Relaxed structures: HfAl5

In HfAl5, every Al atom was replaced by Mg, Ga or In. Each began in the structure of HfAl5, and the atoms and the lattice relaxed within its symmetry.

HfAl5 (Cmmm), relaxed in vdW-DF3-opt2 (Quantum ESPRESSO):
{"group": "Cmmm", "cell": {"a": 4.053, "b": 12.765, "c": 3.964}, "sites": [["Al", "2c", 0, 0.5, 0.5], ["Al", "4i", 0, 0.3362, 0], ["Al", "4j", 0, 0.1706, 0.5], ["Hf", "2a", 0, 0, 0]]}

HfMg5 (Cmmm), relaxed in PBEsol (our DFT code):
{"group": "Cmmm", "cell": {"a": 4.355, "b": 13.046, "c": 4.581}, "sites": [["Hf", "2a", 0, 0, 0], ["Mg", "2c", 0, 0.5, 0.5], ["Mg", "4i", 0, 0.3321, 0], ["Mg", "4j", 0, 0.1604, 0.5]]}

HfMg5 (Cmmm), relaxed in vdW-DF3-opt2 (Quantum ESPRESSO):
{"group": "Cmmm", "cell": {"a": 4.382, "b": 13.017, "c": 4.578}, "sites": [["Hf", "2a", 0, 0, 0], ["Mg", "2c", 0, 0.5, 0.5], ["Mg", "4i", 0, 0.3319, 0], ["Mg", "4j", 0, 0.1606, 0.5]]}

HfMg5 (Cmmm), relaxed in HSE06 (our DFT code):
{"group": "Cmmm", "cell": {"a": 4.585, "b": 12.548, "c": 4.607}, "sites": [["Hf", "2a", 0, 0, 0], ["Mg", "2c", 0, 0.5, 0.5], ["Mg", "4i", 0, 0.3296, 0], ["Mg", "4j", 0, 0.1611, 0.5]]}

HfGa5 (Cmmm), unstable to distortion according to a learned potential, relaxed in PBEsol (our DFT code):
{"group": "Cmmm", "cell": {"a": 3.988, "b": 13.195, "c": 3.851}, "sites": [["Ga", "2c", 0, 0.5, 0.5], ["Ga", "4i", 0, 0.3418, 0], ["Ga", "4j", 0, 0.1724, 0.5], ["Hf", "2a", 0, 0, 0]]}

HfGa5 (Cmmm), unstable to distortion according to a learned potential, relaxed in vdW-DF3-opt2 (Quantum ESPRESSO):
{"group": "Cmmm", "cell": {"a": 4.038, "b": 13.413, "c": 3.866}, "sites": [["Ga", "2c", 0, 0.5, 0.5], ["Ga", "4i", 0, 0.3435, 0], ["Ga", "4j", 0, 0.173, 0.5], ["Hf", "2a", 0, 0, 0]]}

HfGa5 (Cmmm), unstable to distortion according to a learned potential, relaxed in HSE06 (our DFT code):
{"group": "Cmmm", "cell": {"a": 4.045, "b": 13.269, "c": 3.893}, "sites": [["Ga", "2c", 0, 0.5, 0.5], ["Ga", "4i", 0, 0.3426, 0], ["Ga", "4j", 0, 0.1734, 0.5], ["Hf", "2a", 0, 0, 0]]}

HfIn5 (Cmmm), unstable to distortion according to a learned potential, relaxed in PBEsol (our DFT code):
{"group": "Cmmm", "cell": {"a": 4.372, "b": 14.605, "c": 4.308}, "sites": [["Hf", "2a", 0, 0, 0], ["In", "2c", 0, 0.5, 0.5], ["In", "4i", 0, 0.3456, 0], ["In", "4j", 0, 0.1659, 0.5]]}

HfIn5 (Cmmm), unstable to distortion according to a learned potential, relaxed in vdW-DF3-opt2 (Quantum ESPRESSO):
{"group": "Cmmm", "cell": {"a": 4.417, "b": 14.796, "c": 4.367}, "sites": [["Hf", "2a", 0, 0, 0], ["In", "2c", 0, 0.5, 0.5], ["In", "4i", 0, 0.3467, 0], ["In", "4j", 0, 0.1659, 0.5]]}

HfIn5 (Cmmm), unstable to distortion according to a learned potential, relaxed in HSE06 (our DFT code):
{"group": "Cmmm", "cell": {"a": 4.433, "b": 14.687, "c": 4.365}, "sites": [["Hf", "2a", 0, 0, 0], ["In", "2c", 0, 0.5, 0.5], ["In", "4i", 0, 0.3467, 0], ["In", "4j", 0, 0.1662, 0.5]]}

HfGa5 (Cmmm), held on the lattice of HfAl5, relaxed in r2SCAN (our DFT code):
{"group": "Cmmm", "cell": {"a": 4.022, "b": 12.573, "c": 3.955}, "sites": [["Ga", "2c", 0, 0.5, 0.5], ["Ga", "4i", 0, 0.339, 0], ["Ga", "4j", 0, 0.1728, 0.5], ["Hf", "2a", 0, 0, 0]]}

HfGa5 (Cmmm), held on the lattice of HfAl5, relaxed in PBEsol (our DFT code):
{"group": "Cmmm", "cell": {"a": 4.02, "b": 12.669, "c": 3.932}, "sites": [["Ga", "2c", 0, 0.5, 0.5], ["Ga", "4i", 0, 0.3393, 0], ["Ga", "4j", 0, 0.1718, 0.5], ["Hf", "2a", 0, 0, 0]]}

HfGa5 (Cmmm), held on the lattice of HfAl5, relaxed in vdW-DF3-opt2 (Quantum ESPRESSO):
{"group": "Cmmm", "cell": {"a": 4.052, "b": 12.769, "c": 3.963}, "sites": [["Ga", "2c", 0, 0.5, 0.5], ["Ga", "4i", 0, 0.3402, 0], ["Ga", "4j", 0, 0.1717, 0.5], ["Hf", "2a", 0, 0, 0]]}

HfGa5 (Cmmm), held on the lattice of HfAl5, relaxed in HSE06 (our DFT code):
{"group": "Cmmm", "cell": {"a": 4.046, "b": 12.733, "c": 3.94}, "sites": [["Ga", "2c", 0, 0.5, 0.5], ["Ga", "4i", 0, 0.3399, 0], ["Ga", "4j", 0, 0.1722, 0.5], ["Hf", "2a", 0, 0, 0]]}
